Computed properties of CaTi2Cu3 (P4/mmm)

This crystal was built from CaTi2Ir3 (P4/mmm) by replacing Ir by Cu.

Structure relaxed by PBEsol in our DFT code. Also run on that structure: LDA+SOC (VASP). Relaxed separately: the hybrid HSE06 (our DFT code) and the machine-learned potential SevenNet-0.

Computing times, on virtual CPUs of a shared AMD EPYC server
Method | k-points | One run
PBEsol (our DFT code) | 13×13×4 | 66 s on 1 CPU
LDA+SOC (VASP) | 13×13×4 | not given
r2SCAN (VASP) | 13×13×4 | not given
MS1 (VASP) | 13×13×4 | not given
HSE06 (our DFT code) | 11×11×3 | 1.9 min on 8 CPUs
SevenNet-0 | n/a | under 1 s on 1 CPU
PBEsol+DMFT (w2dynamics) | 14×14×4 | not given
One run is the wall time to compute the 6-atom cell from scratch, at fixed geometry with those k-points, plus any analysis of its bands, orbitals and charges, which differs between methods. DMFT's k-points and times are for primitive cells, which can have fewer atoms, and one run covers its bands and all the iterations of its loop.

A machine-learned potential finds that this structure, once disturbed, distorts and gains at least 15 meV per atom. HSE06 tends to make a metal's bands too wide and its moments too large, so a GGA is often nearer to measurement. The density of states is a broadened average over interpolated bands, and can be 20% or more from the value at the Fermi level itself. Bulk CaTi2Cu3 was computed with parallel spins. At its relaxed geometry under PBEsol, one antiparallel start ends within 15 meV per magnetic atom, so the true order is left open.

The crystal is tetragonal (P4/mmm). Its primitive cell in extended XYZ format, in Å:
6
Lattice="3.167 0 0 0 3.167 0 0 0 9.5888" pbc="T T T"
Ca 0 0 0
Ti 0 0 3.338
Ti 0 0 6.251
Cu 1.584 1.584 4.794
Cu 1.584 1.584 2.077
Cu 1.584 1.584 7.512

At 0 K, PBEsol finds no imaginary vibration at the zone centre, though SevenNet-0 finds a vibration that is very soft or unstable.

Property | Method and value
Formation energy (eV/atom) | PBEsol gives −0.017, SevenNet-0 gives −0.101
Spin moment per atom (μB) | PBEsol gives 0.21, HSE06 gives 0.41, LDA+SOC gives 0.11
Volume per atom (Å³) | PBEsol gives 16.03, SevenNet-0 gives 16.72
Bulk modulus (GPa) | PBEsol gives 94, SevenNet-0 gives 84
Density of states at E_F (states/eV per atom) | PBEsol gives 1.04, HSE06 gives 0.45, LDA+SOC gives 1.26
Shear modulus (GPa) | PBEsol gives 33, SevenNet-0 gives 20
Debye temperature from elasticity (K) | PBEsol gives 321, SevenNet-0 gives 252

It has no band gap in PBEsol, and the states at the Fermi level are mainly Ti d. It has none in HSE06 either. Dynamical mean-field theory (PBEsol+DMFT in w2dynamics; U = 3.7 eV and J = 0.57 eV on Ti d) describes the paramagnet at 600 K. Such results depend on U and J. The paramagnet is a Fermi liquid. It has a mass enhancement of 1.4 and no large unscreened d moment.